Crystal record: Hf3Ru2NiGa2Al (Amm2)

Hf3Ru2NiGa2Al was built from Ti3Ir2NiGa2Al (Amm2) by replacing Ir by Ru, then replacing Ti by Hf.

r2SCAN: meta-GGA DFT (VASP), gave the structure
PET-OMat-S: machine-learned potential, relaxed for itself

Computing times, on virtual CPUs of a shared Intel Xeon server
Method | k-points | One run
r2SCAN (VASP) | 10×5×5 | not given
rSCAN (GPAW) | 10×5×5 | 4.4 min on 6 CPUs
PET-OMat-S | n/a | under 1 s on 1 CPU
One run is the wall time to compute the 9-atom cell from scratch, at fixed geometry with those k-points, plus any analysis of its bands, orbitals and charges, which differs between methods.

The properties listed below are for a state with no moment on Ni. Optical values are for the mean permittivity over polarisations, from direct transitions, broadened by 0.1 eV or more, and lack excitons, local fields and phonons. They have a k-mesh of their own (14×8×8), which can leave them a few per cent off. Free electrons have Gaussian fillings of 0.2 eV here, and an assumed damping of 0.1 eV. In tests on known metals, the reflectance of orange or red light was typically 5 points off, but up to 30 in coloured ones such as copper and gold. In tests on known crystals, the index and extinction at 193 nm were typically 0.1 off, and at times 0.6. The density of states is a broadened average over interpolated bands, and can be 20% or more from the value at the Fermi level itself.

The crystal is orthorhombic (Amm2). Its primitive cell in POSCAR format:
Hf3Ru2NiGa2Al
1.0
3.2809 0 0
0 6.1719 3.5746
0 -6.1719 3.5746
Al Hf Ni Ga Ru
1 3 1 2 2
Direct
0.5 0.6357 0.6357
0 0.9912 0.9912
0 0.7808 0.3791
0 0.3791 0.7808
0 0.3836 0.3836
0.5 0.3859 0.128
0.5 0.128 0.3859
0.5 0.0438 0.7163
0.5 0.7163 0.0438

Property | Method and value
Formation energy (eV/atom) | r2SCAN gives −0.688, PET-OMat-S gives −0.615
Volume per atom (Å³) | r2SCAN gives 16.09, PET-OMat-S gives 16.44
Reflectance at 589 nm (%) | r2SCAN gives 52.7
Refractive index at 589 nm | r2SCAN gives 3.42
Extinction coefficient at 193 nm | r2SCAN gives 2.48
Bulk modulus (GPa) | PET-OMat-S gives 150
Density of states within 0.4 eV of E_F (states/eV per atom) | r2SCAN gives 0.52

It has no band gap in r2SCAN.

At 0 K, PET-OMat-S finds no imaginary vibration in a supercell of 36 atoms.